Relaxed structures: LaMnPO

In LaMnPO at 4 GPa, every P atom was replaced by As or Bi. Each began in the structure of LaMnPO, and the atoms and the lattice relaxed at 4 GPa within its symmetry.

LaMnPO (P4/nmm), at 4 GPa, spin-polarized, relaxed in r2SCAN:
{"group": "P4/nmm", "origin": 2, "cell": {"a": 4.005, "c": 8.667}, "sites": [["La", "2c", 0.25, 0.25, 0.8579], ["Mn", "2b", 0.25, 0.75, 0.5], ["O", "2a", 0.25, 0.75, 0], ["P", "2c", 0.25, 0.25, 0.3442]]}

LaMnPO (P4/nmm), at 4 GPa, spin-polarized, relaxed in PBEsol (doubtful):
{"group": "P4/nmm", "origin": 2, "cell": {"a": 3.907, "c": 8.234}, "sites": [["La", "2c", 0.25, 0.25, 0.8479], ["Mn", "2b", 0.25, 0.75, 0.5], ["O", "2a", 0.25, 0.75, 0], ["P", "2c", 0.25, 0.25, 0.3723]]}

LaMnAsO (P4/nmm), at 4 GPa, spin-polarized, relaxed in r2SCAN:
{"group": "P4/nmm", "origin": 2, "cell": {"a": 4.068, "c": 8.847}, "sites": [["As", "2c", 0.25, 0.25, 0.3329], ["La", "2c", 0.25, 0.25, 0.8639], ["Mn", "2b", 0.25, 0.75, 0.5], ["O", "2a", 0.25, 0.75, 0]]}

LaMnBiO (P4/nmm), at 4 GPa, spin-polarized, relaxed in r2SCAN:
{"group": "P4/nmm", "origin": 2, "cell": {"a": 4.226, "c": 9.517}, "sites": [["Bi", "2c", 0.25, 0.25, 0.3129], ["La", "2c", 0.25, 0.25, 0.8813], ["Mn", "2b", 0.25, 0.75, 0.5], ["O", "2a", 0.25, 0.75, 0]]}

LaMnBiO (P4/nmm), at 4 GPa, spin-polarized, relaxed in PBEsol:
{"group": "P4/nmm", "origin": 2, "cell": {"a": 4.14, "c": 9.308}, "sites": [["Bi", "2c", 0.25, 0.25, 0.3156], ["La", "2c", 0.25, 0.25, 0.8771], ["Mn", "2b", 0.25, 0.75, 0.5], ["O", "2a", 0.25, 0.75, 0]]}
